Crystal record: Fe4TiGeO8 (I-4m2)

The starting structure is that of Ni4TiGeO8 (F-43m), with Ni replaced by Fe.

Method
VASP relaxed the atoms and the lattice in PBE+U, with PBE PAW potentials (O, Ti_pv, Fe_pv, Ge_d), a 520 eV cutoff, Gaussian smearing of 0.05 eV, U = 5.3 eV on Fe d and 5×5×5 k-points along the computed cell's own vectors. r2SCAN was run once at that geometry, with no U, from the same starting spins. The spins are collinear and spin–orbit coupling is left out, so no moment has an orbital part. An atom's moment is the part within a sphere round it, so the atoms' moments needn't add up to the cell's. In a test, such moments on V to Ni lay typically 0.2 to 0.4 μB from measured ordered moments. In a test, a search of spin orders like the one below ended with antiparallel spins for three in four known antiferromagnets, and with parallel ones for seven in eight ferromagnets.

Computing times, on virtual CPUs of a shared server
Method | k-points | Work | Runs | Total CPU time
PBE+U (VASP) | 5×5×5 | 1 cell of 14 atoms, relaxed | 8 | 7.7 h
r2SCAN (VASP) | 5×5×5 | 1 cell of 14 atoms, fixed geometry | 1 | 4.3 h
A total includes any relaxation, mostly from another method's geometry, and further runs for band edges, spin states, other properties or references, whose cells and meshes can differ.

The PBE+U formation energy is against the pure elements, each relaxed by the same method but with no U on Fe. It includes the fitted corrections of Wang et al. (2021) that the Materials Project uses: −0.687 eV for each O and −2.256 eV for each Fe. In a test on known compounds, such values lay typically 0.05 eV per atom from measured enthalpies, and over 0.18 in one case of ten. It doesn't show whether the crystal is stable against other compounds.

Results
Property | Method and value
Net spin moment of the 14-atom cell | PBE+U gives 0.00 μB, r2SCAN gives 0.00 μB
Formation energy | PBE+U gives −2.111 eV/atom
Volume | PBE+U gives 11.29 Å³ per atom

In PBE+U the state given has antiparallel spins that cancel, and a gap at the computed k-points. Its spins started with sizes of 5 μB on Fe. The crystal was first relaxed from a start with parallel spins, and two other patterns of signs were then tried at that geometry. The lower lay 9 meV per atom of Fe below the first state, so it was relaxed in its turn and is the one given. The first had parallel spins, with a net moment of 16.00 μB for this cell. So small a difference leaves the true order open. The relaxation kept the symmetry of the atoms and their starting spins. Any distortions of under 0.02 Å were then averaged out. The crystal started in the space group F-43m and ended in I-4m2. That change may belong to this one state at 0 K, and need not be seen in a sample.

Structure
The crystal is tetragonal (I-4m2). Its 14-atom cell in JSON:
{"lattice_angstrom": [[0.0, 4.3057, 4.3057], [4.2622, 0.0, 4.3057], [4.2622, 4.3057, 0.0]], "species": ["O", "O", "O", "O", "O", "O", "O", "O", "Ti", "Fe", "Fe", "Fe", "Fe", "Ge"], "fractional": [[0.6272, 0.1248, 0.1248], [0.1232, 0.1248, 0.1248], [0.1248, 0.6272, 0.1232], [0.1248, 0.1232, 0.6272], [0.1153, 0.6277, 0.6277], [0.6293, 0.6277, 0.6277], [0.6277, 0.1153, 0.6293], [0.6277, 0.6293, 0.1153], [0.0, 0.0, 0.0], [0.8764, 0.3745, 0.3745], [0.3745, 0.3745, 0.3745], [0.3745, 0.8764, 0.3745], [0.3745, 0.3745, 0.8764], [0.75, 0.75, 0.75]]}

Spin moments in μB, in the same order of atoms:
PBE+U: −0.01 −0.01 0.01 0.01 −0.02 −0.02 0.02 0.02 0.00 3.73 3.73 −3.73 −3.73 0.00
r2SCAN: −0.03 −0.03 0.03 0.03 −0.04 −0.04 0.04 0.04 0.00 3.62 3.62 −3.62 −3.62 0.00